Relaxed structures: FeRh

Films of FeRh with (110) faces were cut to different thicknesses. Each has the bulk's composition, and bare surfaces. The in-plane lattice was held at the bulk's, and all atoms relaxed.

The (110) surface of FeRh (Pm-3m), 4.3 Å film, spin-polarized, relaxed in PBE (Quantum ESPRESSO):
4
Lattice="3.0084 0 0 0 4.2545 0 0 0 15.1272" pbc="T T F"
Fe 0 2.127 6.5
Rh 1.504 0 6.602
Rh 1.504 2.127 8.525
Fe 0 0 8.627

The (110) surface of FeRh (Pm-3m), 6.4 Å film, spin-polarized, relaxed in PBE (Quantum ESPRESSO):
6
Lattice="3.0084 0 0 0 4.2545 0 0 0 17.2545" pbc="T T F"
Fe 0 2.127 6.467
Rh 1.504 0 6.598
Fe 0 0 8.627
Rh 1.504 2.127 8.627
Rh 1.504 0 10.656
Fe 0 2.127 10.787

The (110) surface of FeRh (Pm-3m), 8.5 Å film, spin-polarized, relaxed in PBE (Quantum ESPRESSO):
8
Lattice="3.0084 0 0 0 4.2545 0 0 0 19.3817" pbc="T T F"
Fe 0 2.127 6.453
Rh 1.504 0 6.604
Fe 0 0 8.618
Rh 1.504 2.127 8.611
Rh 1.504 0 10.77
Fe 0 2.127 10.764
Rh 1.504 2.127 12.778
Fe 0 0 12.928

The (110) surface of FeRh (Pm-3m), 10.6 Å film, spin-polarized, relaxed in PBE (Quantum ESPRESSO):
10
Lattice="3.0084 0 0 0 4.2545 0 0 0 21.5089" pbc="T T F"
Fe 0 2.127 6.452
Rh 1.504 0 6.602
Fe 0 0 8.61
Rh 1.504 2.127 8.621
Rh 1.504 0 10.754
Fe 0 2.127 10.754
Fe 0 0 12.899
Rh 1.504 2.127 12.888
Rh 1.504 0 14.907
Fe 0 2.127 15.057
